Relaxed structures: AlP

Biaxial strain was applied to AlP in the (111) plane. Positive strain is tensile. The atoms and the rest of the lattice relaxed, so that the only stress is the imposed one.

AlP (F-43m), -1.6% biaxial strain in the (111) plane, relaxed in PBE (VASP):
{"group": "R3m", "cell": {"a": 3.831, "c": 9.617}, "sites": [["Al", "3a", 0, 0, 0.9988], ["P", "3a", 0, 0, 0.7512]]}

AlP (F-43m), -0.8% biaxial strain in the (111) plane, relaxed in PBE (VASP):
{"group": "R3m", "cell": {"a": 3.862, "c": 9.576}, "sites": [["Al", "3a", 0, 0, 0.9994], ["P", "3a", 0, 0, 0.7506]]}

AlP (F-43m), +0.8% biaxial strain in the (111) plane, relaxed in PBE (VASP):
{"group": "R3m", "cell": {"a": 3.924, "c": 9.497}, "sites": [["Al", "3a", 0, 0, 0.0006], ["P", "3a", 0, 0, 0.7494]]}

AlP (F-43m), +1.6% biaxial strain in the (111) plane, relaxed in PBE (VASP):
{"group": "R3m", "cell": {"a": 3.955, "c": 9.46}, "sites": [["Al", "3a", 0, 0, 0.0011], ["P", "3a", 0, 0, 0.7489]]}

AlP (F-43m), +1.6% biaxial strain in the (111) plane, other dimensions held, relaxed in PBE (VASP):
{"group": "R3m", "cell": {"a": 3.955, "c": 9.536}, "sites": [["Al", "3a", 0, 0, 0.0007], ["P", "3a", 0, 0, 0.7493]]}
